Relaxed structures: Au5Sb

In Au5Sb, one Sb atom in 4 was replaced by P, Cd or Bi. All runs used one cell of 24 atoms, in which the atoms and the lattice relaxed.

P substituting for Sb in Au5Sb (R32), 1 in 4, relaxed in PBEsol (VASP):
24
Lattice="-0.0006 5.9387 4.6813 -5.1468 2.9697 -4.6811 -5.1484 -2.9699 4.6826" pbc="T T T"
Au -4.248 1.574 -2.415
Au -4.462 4.464 -2.417
Au -5.237 2.948 -0.066
Sb -2.685 4.406 -0.074
P -9.749 0.004 0.014
Au -2.497 1.457 0.02
Au -5.196 5.938 0.021
Au -7.728 1.49 0.094
Au -6.795 -0.097 2.307
Au -1.796 -0.015 2.326
Au -4.347 1.53 2.345
Au -6.864 2.976 2.338
Au -1.785 2.976 2.333
Au -4.338 4.425 2.328
Au -1.77 5.949 2.36
Au -6.791 6.033 2.373
Au -5.196 0 4.642
Au -7.737 4.447 4.591
Sb -2.683 1.536 4.739
Au -5.24 2.991 4.739
Au -2.497 4.478 4.66
Sb -4.984 5.933 4.687
Au -4.44 1.446 7.074
Au -4.253 4.336 7.104

Cd substituting for Sb in Au5Sb (R32), 1 in 4, relaxed in PBEsol (VASP):
{"group": "R32", "cell": {"a": 10.157, "c": 14.4}, "sites": [["Au", "6c", 0, 0, 0.3297], ["Au", "9e", 0, 0.1631, 0.5], ["Au", "9e", 0, 0.6621, 0.5], ["Au", "18f", 0.0024, 0.1683, 0.8346], ["Au", "18f", 0.0037, 0.5028, 0.6696], ["Cd", "3a", 0, 0, 0], ["Sb", "9d", 0, 0.4967, 0]]}

Bi substituting for Sb in Au5Sb (R32), 1 in 4, relaxed in PBEsol (VASP):
{"group": "R32", "cell": {"a": 10.449, "c": 13.952}, "sites": [["Au", "6c", 0, 0, 0.327], ["Au", "9e", 0, 0.1581, 0.5], ["Au", "9e", 0, 0.6525, 0.5], ["Au", "18f", 0.0003, 0.1744, 0.8309], ["Au", "18f", 0.0026, 0.499, 0.3274], ["Bi", "3a", 0, 0, 0], ["Sb", "9d", 0, 0.5068, 0]]}
